Relaxed structures: BP

A uniaxial stress strained BP along [111]. Positive strain is tensile. The atoms and the rest of the lattice relaxed, so that the only stress is the imposed one.

BP (F-43m), relaxed in revPBE (ABINIT):
{"group": "F-43m", "cell": {"a": 4.553}, "sites": [["B", "4a", 0, 0, 0], ["P", "4d", 0.25, 0.25, 0.75]]}

BP (F-43m), -1% uniaxial strain along [111], relaxed in revPBE (ABINIT):
{"group": "R3m", "cell": {"a": 3.222, "c": 7.807}, "sites": [["B", "3a", 0, 0, 0.0003], ["P", "3a", 0, 0, 0.7497]]}

BP (F-43m), -2% uniaxial strain along [111], relaxed in PBEsol (Quantum ESPRESSO):
{"group": "R3m", "cell": {"a": 3.201, "c": 7.669}, "sites": [["B", "3a", 0, 0, 0.0008], ["P", "3a", 0, 0, 0.7492]]}

BP (F-43m), -2% uniaxial strain along [111], relaxed in revPBE (ABINIT):
{"group": "R3m", "cell": {"a": 3.225, "c": 7.728}, "sites": [["B", "3a", 0, 0, 0.0007], ["P", "3a", 0, 0, 0.7493]]}

BP (F-43m), -3% uniaxial strain along [111], relaxed in PBEsol (Quantum ESPRESSO):
{"group": "R3m", "cell": {"a": 3.205, "c": 7.59}, "sites": [["B", "3a", 0, 0, 0.0012], ["P", "3a", 0, 0, 0.7488]]}

BP (F-43m), -3% uniaxial strain along [111], relaxed in revPBE (ABINIT):
{"group": "R3m", "cell": {"a": 3.228, "c": 7.649}, "sites": [["B", "3a", 0, 0, 0.0011], ["P", "3a", 0, 0, 0.7489]]}

BP (F-43m), -3% uniaxial strain along [111], other dimensions held, relaxed in PBEsol (Quantum ESPRESSO):
{"group": "R3m", "cell": {"a": 3.195, "c": 7.59}, "sites": [["B", "3a", 0, 0, 0.0011], ["P", "3a", 0, 0, 0.7489]]}

BP (F-43m), -3% uniaxial strain along [111], other dimensions held, relaxed in revPBE (ABINIT):
{"group": "R3m", "cell": {"a": 3.219, "c": 7.649}, "sites": [["B", "3a", 0, 0, 0.001], ["P", "3a", 0, 0, 0.749]]}
